Relaxed structures: Cr3Pd7

Films of Cr3Pd7 were cut with (010), (100) or (110) faces. Each has the bulk's composition, and bare surfaces. Indices refer to the conventional cell of the ordered crystal (C2/m). On the cubic axes of the simpler crystal in which Cr and Pd aren't told apart, (010) is of the type {100}, (100) is of the type {110} and (110) is of the type {511}. The in-plane lattice was held at the bulk's, and all atoms relaxed.

Cr3Pd7 (C2/m), spin-polarized, not the ground state, relaxed in PBEsol:
{"group": "C2/m", "cell": {"a": 13.857, "b": 3.871, "c": 5.405, "beta": 103.14}, "sites": [["Cr", "2a", 0, 0, 0], ["Cr", "4i", 0.1953, 0, 0.6143], ["Pd", "2c", 0, 0, 0.5], ["Pd", "4i", 0.0973, 0.5, 0.8131], ["Pd", "4i", 0.1066, 0.5, 0.3202], ["Pd", "4i", 0.2031, 0, 0.1186]]}

The (010) surface of Cr3Pd7 (C2/m), 7.7 Å film, spin-polarized, not the ground state, relaxed in r2SCAN:
40
Lattice="13.7734 0.1027 0 -0.8578 5.4171 0 0 0 18.8062" pbc="T T F"
Pd 6.887 0.051 6.417
Cr 9.542 0.425 6.386
Cr 3.373 5.095 6.386
Pd 0.935 1.196 6.501
Pd 11.939 1.53 6.464
Pd 3.527 2.341 6.48
Cr 6.458 2.76 6.461
Pd 9.389 3.179 6.48
Pd 0.977 3.99 6.464
Pd 11.981 4.324 6.501
Pd 5.319 1.255 8.336
Pd 7.596 4.265 8.336
Pd 2.692 0.42 8.428
Pd 8.12 1.582 8.351
Pd 4.796 3.938 8.351
Pd 10.223 5.1 8.428
Cr 10.748 2.429 8.488
Pd -0.429 2.709 8.462
Cr 2.167 3.091 8.488
Cr 0 0 8.557
Cr 6.458 2.76 10.25
Pd 6.887 0.051 10.345
Cr 9.483 0.434 10.319
Cr 3.433 5.086 10.319
Pd 3.766 2.34 10.378
Pd 9.15 3.18 10.378
Pd 12.111 1.281 10.456
Pd 1.139 1.505 10.47
Pd 11.777 4.015 10.47
Pd 0.804 4.239 10.456
Cr 0 0 12.345
Pd 2.931 0.419 12.326
Pd 8.292 1.332 12.342
Pd 5.523 1.564 12.306
Pd 7.392 3.955 12.306
Pd 4.623 4.187 12.342
Pd 9.985 5.101 12.326
Cr 10.689 2.437 12.42
Pd -0.429 2.709 12.389
Cr 2.227 3.082 12.42

The (010) surface of Cr3Pd7 (C2/m), 7.7 Å film, spin-polarized, not the ground state, relaxed in PBEsol:
40
Lattice="13.6805 0.0014 0 -0.8912 5.3312 0 0 0 18.8062" pbc="T T F"
Pd 6.84 0.001 6.436
Cr 9.473 0.371 6.482
Pd 0.905 1.159 6.544
Pd 11.827 1.424 6.485
Pd 3.487 2.266 6.517
Cr 6.395 2.666 6.531
Pd 9.303 3.067 6.517
Pd 0.962 3.908 6.485
Pd 11.884 4.173 6.544
Cr 3.316 4.962 6.482
Pd 2.658 0.397 8.441
Pd 5.275 1.17 8.36
Pd 8.041 1.511 8.371
Pd 4.748 3.822 8.371
Pd 7.515 4.163 8.36
Pd 10.131 4.936 8.441
Cr 10.656 2.298 8.507
Pd -0.446 2.666 8.458
Cr 2.134 3.035 8.507
Cr 0 0 8.578
Cr 6.395 2.666 10.228
Pd 6.84 0.001 10.348
Cr 9.42 0.37 10.3
Cr 3.37 4.963 10.3
Pd 12.034 1.157 10.435
Pd 1.12 1.496 10.446
Pd 3.737 2.27 10.365
Pd 9.053 3.063 10.365
Pd 11.669 3.836 10.446
Pd 0.755 4.176 10.435
Cr 0 0 12.275
Pd 2.908 0.4 12.289
Pd 8.248 1.243 12.321
Pd 5.49 1.507 12.262
Cr 10.602 2.297 12.324
Cr 2.188 3.036 12.324
Pd 7.3 3.825 12.262
Pd 4.541 4.089 12.321
Pd 9.881 4.932 12.289
Pd -0.446 2.666 12.37

The (100) surface of Cr3Pd7 (C2/m), 13.5 Å film, spin-polarized, not the ground state, relaxed in r2SCAN:
20
Lattice="3.9623 0 0 0 5.4844 0 0 0 25.2296" pbc="T T F"
Pd 1.981 1.551 6.61
Cr 1.981 4.319 6.656
Pd 0 0.194 7.846
Pd 0 2.943 7.779
Cr 1.981 1.534 9.207
Pd 1.981 4.288 9.25
Pd 0 2.87 10.554
Pd 0 0.129 10.683
Cr 1.981 4.3 11.863
Pd 1.981 1.584 11.954
Pd 0 3.205 13.276
Cr 0 0.489 13.367
Pd 1.981 4.66 14.547
Pd 1.981 1.919 14.676
Pd 0 0.501 15.98
Cr 0 3.255 16.022
Pd 1.981 4.595 17.384
Pd 1.981 1.846 17.451
Cr 0 0.47 18.574
Pd 0 3.238 18.62

The (100) surface of Cr3Pd7 (C2/m), 13.5 Å film, spin-polarized, not the ground state, relaxed in PBEsol:
20
Lattice="3.8711 0 0 0 5.4052 0 0 0 25.2296" pbc="T T F"
Pd 1.936 1.578 6.627
Cr 1.936 4.3 6.713
Pd 0 2.954 7.826
Pd 0 0.239 7.884
Cr 1.936 1.578 9.221
Pd 1.936 4.289 9.283
Pd 0 2.893 10.573
Pd 0 0.183 10.689
Cr 1.936 4.271 11.883
Pd 1.936 1.572 11.97
Cr 0 0.449 13.347
Pd 0 3.148 13.26
Pd 1.936 4.537 14.541
Pd 1.936 1.827 14.656
Pd 0 0.431 15.946
Cr 0 3.142 16.009
Pd 1.936 4.481 17.345
Pd 1.936 1.766 17.403
Cr 0 0.42 18.517
Pd 0 3.141 18.603

The (110) surface of Cr3Pd7 (C2/m), 14.9 Å film, spin-polarized, not the ground state, relaxed in r2SCAN:
40
Lattice="5.4844 -0.0461 0 -1.6563 7.1064 0 0 0 27.1593" pbc="T T F"
Pd 2.331 6.154 6.515
Pd -0.409 6.338 6.49
Cr 2.729 3.602 7.128
Pd -0.022 3.718 7.147
Pd 2.692 1.084 7.825
Cr -0.057 1.061 7.876
Cr 1.038 5.6 8.644
Pd 3.804 5.445 8.709
Pd 4.141 2.808 9.387
Pd 1.388 2.96 9.377
Pd 4.033 0.165 10.193
Pd 1.297 0.318 10.164
Cr 2.709 4.653 10.935
Pd -0.05 4.79 10.909
Cr -0.022 2.142 11.681
Pd 2.729 2.127 11.68
Cr 1.054 6.687 12.417
Pd 3.817 6.539 12.452
Pd 4.147 3.922 13.219
Pd 1.401 4.091 13.166
Pd 1.291 1.424 13.941
Pd 4.038 1.255 13.993
Cr 2.728 5.765 14.743
Pd -0.035 5.913 14.707
Cr -0.024 3.249 15.478
Pd 2.71 3.219 15.479
Pd 0.004 0.601 16.25
Cr 2.73 0.693 16.225
Pd 4.142 5.028 16.996
Pd 1.406 5.181 16.966
Pd 4.05 2.386 17.783
Pd 1.298 2.537 17.772
Cr 2.745 6.852 18.515
Pd -0.021 7.007 18.45
Cr 0.011 4.33 19.283
Pd 2.747 4.261 19.335
Pd -0.023 1.674 20.012
Cr 2.71 1.744 20.031
Pd 1.451 6.297 20.644
Pd -1.293 6.16 20.669

The (110) surface of Cr3Pd7 (C2/m), 14.9 Å film, spin-polarized, not the ground state, relaxed in PBEsol:
40
Lattice="5.4052 -0.0008 0 -1.5744 7.0192 0 0 0 27.1593" pbc="T T F"
Pd 2.426 6.141 6.628
Pd -0.272 6.28 6.632
Cr 2.716 3.64 7.293
Pd 0.015 3.666 7.258
Pd 2.703 1.139 7.901
Cr -0.012 1.054 7.999
Cr 1.1 5.571 8.73
Pd 3.827 5.434 8.803
Pd 4.105 2.838 9.485
Pd 1.399 2.964 9.463
Pd 4.007 0.219 10.247
Pd 1.324 0.34 10.222
Cr 2.694 4.659 10.988
Pd -0.003 4.76 10.969
Cr 0.005 2.136 11.721
Pd 2.714 2.136 11.715
Cr 1.123 6.622 12.447
Pd 3.823 6.511 12.475
Pd 4.087 3.928 13.228
Pd 1.392 4.05 13.185
Pd 1.317 1.407 13.931
Pd 4.012 1.284 13.974
Cr 2.707 5.732 14.713
Pd 0.007 5.842 14.684
Cr -0.006 3.199 15.439
Pd 2.691 3.198 15.445
Pd 0.002 0.575 16.19
Cr 2.71 0.676 16.172
Pd 4.08 4.994 16.937
Pd 1.397 5.116 16.912
Pd 4.005 2.37 17.697
Pd 1.3 2.496 17.675
Cr 2.73 6.782 18.429
Pd 0.003 6.919 18.357
Cr 0.011 4.282 19.16
Pd 2.702 4.196 19.258
Pd -0.016 1.669 19.901
Cr 2.688 1.695 19.866
Pd -1.303 6.074 20.527
Pd 1.404 6.213 20.531
